HfZrH4 (Imma)

HfZrH4 was derived from HfZrH4 (R-3m; itself made from ZrH2 by substitution) by rearranging the Zr and Hf atoms into a pattern of space group Imma.

We optimised the atoms and lattice with plane-wave r2SCAN in our DFT code, keeping the symmetry. For comparison we relaxed it with PBEsol (GPAW) and the machine-learned potential PET-MAD-S 1.6.

Computing times, on virtual CPUs of a shared Intel Xeon (Granite Rapids) server
Method | k-points | One run
r2SCAN (our DFT code) | 6×6×6 | 4.5 min on 2 CPUs
r2SCAN (VASP) | 6×6×6 | not given
PBEsol (GPAW) | 6×6×6 | not given
PET-MAD-S 1.6 | n/a | under 1 s on 1 CPU
One run is the wall time to compute the 24-atom cell from scratch, at fixed geometry with those k-points, plus any analysis of its bands, orbitals and charges, which differs between methods.

The density of states is a broadened average over interpolated bands, and can be 20% or more from the value at the Fermi level itself.

The crystal is orthorhombic, Imma (No. 74), with a = 6.453 Å, b = 10.252 Å, c = 6.460 Å. Its sites are H 8h (0, 0.6229, 0.247), 16j (0.247, 0.1251, 0.004), 8h (0, 0.1269, 0.247); Zr 4d (1/4, 1/4, 3/4), 4b (0, 0, 1/2); Hf 4a (0, 0, 0), 4c (1/4, 1/4, 1/4).

Property | r2SCAN | PBEsol | PET-MAD-S 1.6
Formation energy (eV/atom) | −0.586 | −0.631 | −0.559
Volume per atom (Å³) | 8.90 | 8.72 | 8.99
Bulk modulus (GPa) | n/a | n/a | 105
Density of states within 0.4 eV of E_F (states/eV per atom) | 0.20 | 0.23 | n/a

It has no band gap in r2SCAN, and the states at the Fermi level are mainly Zr d and Hf d.

At 0 K, PET-MAD-S 1.6 finds no imaginary vibration at the zone centre.